Relaxed structures: CaMg2Au2

In CaMg2Au2, one Ca atom in 5 was replaced by Sr, Cd or Hf. All runs used one cell of 25 atoms, in which the atoms and the lattice relaxed.

CaMg2Au2 (I4/mmm), relaxed in HSE06:
{"group": "I4/mmm", "cell": {"a": 4.267, "c": 12.455}, "sites": [["Au", "4e", 0, 0, 0.3893], ["Ca", "2a", 0, 0, 0], ["Mg", "4d", 0, 0.5, 0.25]]}

Sr substituting for Ca in CaMg2Au2 (I4/mmm), 1 in 5, relaxed in r2SCAN:
{"group": "I4/m", "cell": {"a": 9.543, "c": 12.363}, "sites": [["Au", "4e", 0, 0, 0.3883], ["Au", "16i", 0.1009, 0.6964, 0.1116], ["Ca", "8h", 0.0995, 0.7017, 0.5], ["Mg", "4d", 0, 0.5, 0.25], ["Mg", "16i", 0.1003, 0.2001, 0.2495], ["Sr", "2a", 0, 0, 0]]}

Sr substituting for Ca in CaMg2Au2 (I4/mmm), 1 in 5, relaxed in PBEsol:
{"group": "I4/m", "cell": {"a": 9.465, "c": 12.363}, "sites": [["Au", "4e", 0, 0, 0.3895], ["Au", "16i", 0.1011, 0.6962, 0.1103], ["Ca", "8h", 0.0998, 0.7017, 0.5], ["Mg", "4d", 0, 0.5, 0.25], ["Mg", "16i", 0.1002, 0.2, 0.2492], ["Sr", "2a", 0, 0, 0]]}

Sr substituting for Ca in CaMg2Au2 (I4/mmm), 1 in 5, relaxed in HSE06:
{"group": "I4/m", "cell": {"a": 9.603, "c": 12.45}, "sites": [["Au", "4e", 0, 0, 0.3886], ["Au", "16i", 0.1009, 0.6963, 0.1113], ["Ca", "8h", 0.0998, 0.7017, 0.5], ["Mg", "4d", 0, 0.5, 0.25], ["Mg", "16i", 0.1003, 0.2, 0.2494], ["Sr", "2a", 0, 0, 0]]}

Cd substituting for Ca in CaMg2Au2 (I4/mmm), 1 in 5, relaxed in r2SCAN:
{"group": "I4/m", "cell": {"a": 9.416, "c": 12.353}, "sites": [["Au", "4e", 0, 0, 0.3897], ["Au", "16i", 0.0978, 0.7043, 0.1105], ["Ca", "8h", 0.0977, 0.6981, 0.5], ["Cd", "2a", 0, 0, 0], ["Mg", "4d", 0, 0.5, 0.25], ["Mg", "16i", 0.1004, 0.2003, 0.2523]]}

Cd substituting for Ca in CaMg2Au2 (I4/mmm), 1 in 5, relaxed in PBEsol:
{"group": "I4/m", "cell": {"a": 9.339, "c": 12.355}, "sites": [["Au", "4e", 0, 0, 0.391], ["Au", "16i", 0.0979, 0.705, 0.1094], ["Ca", "8h", 0.0976, 0.6977, 0.5], ["Cd", "2a", 0, 0, 0], ["Mg", "4d", 0, 0.5, 0.25], ["Mg", "16i", 0.1002, 0.2003, 0.2523]]}

Cd substituting for Ca in CaMg2Au2 (I4/mmm), 1 in 5, relaxed in HSE06:
{"group": "I4/m", "cell": {"a": 9.455, "c": 12.468}, "sites": [["Au", "4e", 0, 0, 0.3902], ["Au", "16i", 0.098, 0.7045, 0.1101], ["Ca", "8h", 0.0978, 0.6979, 0.5], ["Cd", "2a", 0, 0, 0], ["Mg", "4d", 0, 0.5, 0.25], ["Mg", "16i", 0.1002, 0.2002, 0.2522]]}

Hf substituting for Ca in CaMg2Au2 (I4/mmm), 1 in 5, relaxed in r2SCAN:
{"group": "I4/m", "cell": {"a": 9.24, "c": 12.614}, "sites": [["Au", "4e", 0, 0, 0.3938], ["Au", "16i", 0.0915, 0.7244, 0.1094], ["Ca", "8h", 0.0973, 0.6923, 0.5], ["Hf", "2a", 0, 0, 0], ["Mg", "4d", 0, 0.5, 0.25], ["Mg", "16i", 0.1004, 0.2022, 0.2602]]}

Hf substituting for Ca in CaMg2Au2 (I4/mmm), 1 in 5, relaxed in PBEsol:
{"group": "I4/m", "cell": {"a": 9.165, "c": 12.632}, "sites": [["Au", "4e", 0, 0, 0.395], ["Au", "16i", 0.0907, 0.7257, 0.1083], ["Ca", "8h", 0.0965, 0.6925, 0.5], ["Hf", "2a", 0, 0, 0], ["Mg", "4d", 0, 0.5, 0.25], ["Mg", "16i", 0.1007, 0.2022, 0.2611]]}

Hf substituting for Ca in CaMg2Au2 (I4/mmm), 1 in 5, relaxed in HSE06:
{"group": "I4/m", "cell": {"a": 9.27, "c": 12.737}, "sites": [["Au", "4e", 0, 0, 0.3943], ["Au", "16i", 0.0914, 0.7259, 0.1089], ["Ca", "8h", 0.0971, 0.6921, 0.5], ["Hf", "2a", 0, 0, 0], ["Mg", "4d", 0, 0.5, 0.25], ["Mg", "16i", 0.1002, 0.2023, 0.2603]]}
